Relaxed structures: TiZnIn2

In TiZnIn2, one Zn atom in 8 was replaced by Li, Cu or Au. All runs used one cell of 32 atoms, in which the atoms and the lattice relaxed.

TiZnIn2 (P4/mmm), relaxed in HSEsol:
{"group": "P4/mmm", "cell": {"a": 4.201, "c": 4.081}, "sites": [["In", "2e", 0, 0.5, 0.5], ["Ti", "1a", 0, 0, 0], ["Zn", "1c", 0.5, 0.5, 0]]}

Li substituting for Zn in TiZnIn2 (P4/mmm), 1 in 8, relaxed in r2SCAN:
{"group": "I4/mmm", "cell": {"a": 8.498, "c": 16.457}, "sites": [["In", "16n", 0, 0.2477, 0.3779], ["In", "16n", 0, 0.251, 0.1265], ["Li", "2b", 0, 0, 0.5], ["Ti", "8f", 0.25, 0.25, 0.25], ["Ti", "8h", 0.2425, 0.2425, 0], ["Zn", "2a", 0, 0, 0], ["Zn", "4c", 0, 0.5, 0], ["Zn", "4d", 0, 0.5, 0.25], ["Zn", "4e", 0, 0, 0.2512]]}

Li substituting for Zn in TiZnIn2 (P4/mmm), 1 in 8, relaxed in PBEsol:
{"group": "I4/mmm", "cell": {"a": 8.435, "c": 16.323}, "sites": [["In", "16n", 0, 0.2477, 0.3781], ["In", "16n", 0, 0.251, 0.1266], ["Li", "2b", 0, 0, 0.5], ["Ti", "8f", 0.25, 0.25, 0.25], ["Ti", "8h", 0.2423, 0.2423, 0], ["Zn", "2a", 0, 0, 0], ["Zn", "4c", 0, 0.5, 0], ["Zn", "4d", 0, 0.5, 0.25], ["Zn", "4e", 0, 0, 0.2513]]}

Li substituting for Zn in TiZnIn2 (P4/mmm), 1 in 8, relaxed in HSE06:
{"group": "I4/mmm", "cell": {"a": 8.51, "c": 16.468}, "sites": [["In", "16n", 0, 0.2474, 0.122], ["In", "16n", 0, 0.2509, 0.3736], ["Li", "2a", 0, 0, 0], ["Ti", "8f", 0.25, 0.25, 0.25], ["Ti", "8h", 0.2432, 0.2432, 0.5], ["Zn", "2b", 0, 0, 0.5], ["Zn", "4c", 0, 0.5, 0], ["Zn", "4d", 0, 0.5, 0.25], ["Zn", "4e", 0, 0, 0.2489]]}

Li substituting for Zn in TiZnIn2 (P4/mmm), 1 in 8, relaxed in HSEsol:
{"group": "I4/mmm", "cell": {"a": 8.412, "c": 16.281}, "sites": [["In", "16n", 0, 0.2475, 0.378], ["In", "16n", 0, 0.251, 0.1264], ["Li", "2b", 0, 0, 0.5], ["Ti", "8f", 0.25, 0.25, 0.25], ["Ti", "8h", 0.2429, 0.2429, 0], ["Zn", "2a", 0, 0, 0], ["Zn", "4c", 0, 0.5, 0], ["Zn", "4d", 0, 0.5, 0.25], ["Zn", "4e", 0, 0, 0.2512]]}

Cu substituting for Zn in TiZnIn2 (P4/mmm), 1 in 8, relaxed in r2SCAN:
{"group": "I4/mmm", "cell": {"a": 8.479, "c": 16.422}, "sites": [["Cu", "2b", 0, 0, 0.5], ["In", "16n", 0, 0.2468, 0.3781], ["In", "16n", 0, 0.251, 0.1259], ["Ti", "8f", 0.25, 0.25, 0.25], ["Ti", "8h", 0.2458, 0.2458, 0], ["Zn", "2a", 0, 0, 0], ["Zn", "4c", 0, 0.5, 0], ["Zn", "4d", 0, 0.5, 0.25], ["Zn", "4e", 0, 0, 0.2508]]}

Cu substituting for Zn in TiZnIn2 (P4/mmm), 1 in 8, relaxed in PBEsol:
{"group": "I4/mmm", "cell": {"a": 8.416, "c": 16.294}, "sites": [["Cu", "2b", 0, 0, 0.5], ["In", "16n", 0, 0.2469, 0.3782], ["In", "16n", 0, 0.251, 0.1259], ["Ti", "8f", 0.25, 0.25, 0.25], ["Ti", "8h", 0.2457, 0.2457, 0], ["Zn", "2a", 0, 0, 0], ["Zn", "4c", 0, 0.5, 0], ["Zn", "4d", 0, 0.5, 0.25], ["Zn", "4e", 0, 0, 0.2508]]}

Cu substituting for Zn in TiZnIn2 (P4/mmm), 1 in 8, relaxed in HSE06:
{"group": "I4/mmm", "cell": {"a": 8.496, "c": 16.44}, "sites": [["Cu", "2a", 0, 0, 0], ["In", "16n", 0, 0.2469, 0.122], ["In", "16n", 0, 0.2509, 0.3742], ["Ti", "8f", 0.25, 0.25, 0.25], ["Ti", "8h", 0.246, 0.246, 0.5], ["Zn", "2b", 0, 0, 0.5], ["Zn", "4c", 0, 0.5, 0], ["Zn", "4d", 0, 0.5, 0.25], ["Zn", "4e", 0, 0, 0.2493]]}

Cu substituting for Zn in TiZnIn2 (P4/mmm), 1 in 8, relaxed in HSEsol:
{"group": "I4/mmm", "cell": {"a": 8.397, "c": 16.253}, "sites": [["Cu", "2b", 0, 0, 0.5], ["In", "16n", 0, 0.2469, 0.3781], ["In", "16n", 0, 0.251, 0.1258], ["Ti", "8f", 0.25, 0.25, 0.25], ["Ti", "8h", 0.2458, 0.2458, 0], ["Zn", "2a", 0, 0, 0], ["Zn", "4c", 0, 0.5, 0], ["Zn", "4d", 0, 0.5, 0.25], ["Zn", "4e", 0, 0, 0.2507]]}

Au substituting for Zn in TiZnIn2 (P4/mmm), 1 in 8, relaxed in r2SCAN:
{"group": "I4/mmm", "cell": {"a": 8.505, "c": 16.477}, "sites": [["Au", "2b", 0, 0, 0.5], ["In", "16n", 0, 0.25, 0.1257], ["In", "16n", 0, 0.2503, 0.376], ["Ti", "8f", 0.25, 0.25, 0.25], ["Ti", "8h", 0.2446, 0.2446, 0], ["Zn", "2a", 0, 0, 0], ["Zn", "4c", 0, 0.5, 0], ["Zn", "4d", 0, 0.5, 0.25], ["Zn", "4e", 0, 0, 0.2509]]}

Au substituting for Zn in TiZnIn2 (P4/mmm), 1 in 8, relaxed in PBEsol:
{"group": "I4/mmm", "cell": {"a": 8.44, "c": 16.358}, "sites": [["Au", "2b", 0, 0, 0.5], ["In", "16n", 0, 0.25, 0.1258], ["In", "16n", 0, 0.2504, 0.3761], ["Ti", "8f", 0.25, 0.25, 0.25], ["Ti", "8h", 0.2445, 0.2445, 0], ["Zn", "2a", 0, 0, 0], ["Zn", "4c", 0, 0.5, 0], ["Zn", "4d", 0, 0.5, 0.25], ["Zn", "4e", 0, 0, 0.2509]]}

Au substituting for Zn in TiZnIn2 (P4/mmm), 1 in 8, relaxed in HSE06:
{"group": "I4/mmm", "cell": {"a": 8.519, "c": 16.49}, "sites": [["Au", "2b", 0, 0, 0.5], ["In", "16n", 0, 0.25, 0.3761], ["In", "16n", 0, 0.2501, 0.1255], ["Ti", "8f", 0.25, 0.25, 0.25], ["Ti", "8h", 0.2451, 0.2451, 0], ["Zn", "2a", 0, 0, 0], ["Zn", "4c", 0, 0.5, 0], ["Zn", "4d", 0, 0.5, 0.25], ["Zn", "4e", 0, 0, 0.2507]]}

Au substituting for Zn in TiZnIn2 (P4/mmm), 1 in 8, relaxed in HSEsol:
{"group": "I4/mmm", "cell": {"a": 8.419, "c": 16.314}, "sites": [["Au", "2a", 0, 0, 0], ["In", "16n", 0, 0.25, 0.3744], ["In", "16n", 0, 0.2501, 0.1239], ["Ti", "8f", 0.25, 0.25, 0.25], ["Ti", "8h", 0.2449, 0.2449, 0.5], ["Zn", "2b", 0, 0, 0.5], ["Zn", "4c", 0, 0.5, 0], ["Zn", "4d", 0, 0.5, 0.25], ["Zn", "4e", 0, 0, 0.2492]]}
